Relaxed structures: W7Mo

In W7Mo, every Mo atom was replaced by Ti, Nb or Ta. Each began in the structure of W7Mo, and the atoms and the lattice relaxed within its symmetry.

W7Mo (Pm-3), relaxed in PBEsol (our DFT code):
{"group": "Pm-3", "cell": {"a": 5.028}, "sites": [["Mo", "1b", 0.5, 0.5, 0.5], ["W", "1a", 0, 0, 0], ["W", "6f", 0, 0.5, 0.25]]}

W7Mo (Pm-3), relaxed in PBE (VASP):
{"group": "Pm-3", "cell": {"a": 5.078}, "sites": [["Mo", "1b", 0.5, 0.5, 0.5], ["W", "1a", 0, 0, 0], ["W", "6f", 0, 0.5, 0.25]]}

W7Mo (Pm-3), relaxed in r2SCAN (our DFT code):
{"group": "Pm-3", "cell": {"a": 5.05}, "sites": [["Mo", "1b", 0.5, 0.5, 0.5], ["W", "1a", 0, 0, 0], ["W", "6f", 0, 0.5, 0.25]]}

W7Ti (Pm-3), relaxed in PBEsol (our DFT code):
{"group": "Pm-3", "cell": {"a": 5.028}, "sites": [["Ti", "1b", 0.5, 0.5, 0.5], ["W", "1a", 0, 0, 0], ["W", "6f", 0, 0.5, 0.2506]]}

W7Ti (Pm-3), relaxed in PBE (VASP):
{"group": "Pm-3", "cell": {"a": 5.08}, "sites": [["Ti", "1b", 0.5, 0.5, 0.5], ["W", "1a", 0, 0, 0], ["W", "6f", 0, 0.5, 0.2506]]}

W7Nb (Pm-3), relaxed in PBEsol (our DFT code):
{"group": "Pm-3", "cell": {"a": 5.058}, "sites": [["Nb", "1b", 0.5, 0.5, 0.5], ["W", "1a", 0, 0, 0], ["W", "6f", 0, 0.5, 0.2492]]}

W7Nb (Pm-3), relaxed in PBE (VASP):
{"group": "Pm-3", "cell": {"a": 5.108}, "sites": [["Nb", "1b", 0.5, 0.5, 0.5], ["W", "1a", 0, 0, 0], ["W", "6f", 0, 0.5, 0.2493]]}

W7Ta (Pm-3), relaxed in PBE (VASP):
{"group": "Pm-3", "cell": {"a": 5.109}, "sites": [["Ta", "1b", 0.5, 0.5, 0.5], ["W", "1a", 0, 0, 0], ["W", "6f", 0, 0.5, 0.2494]]}
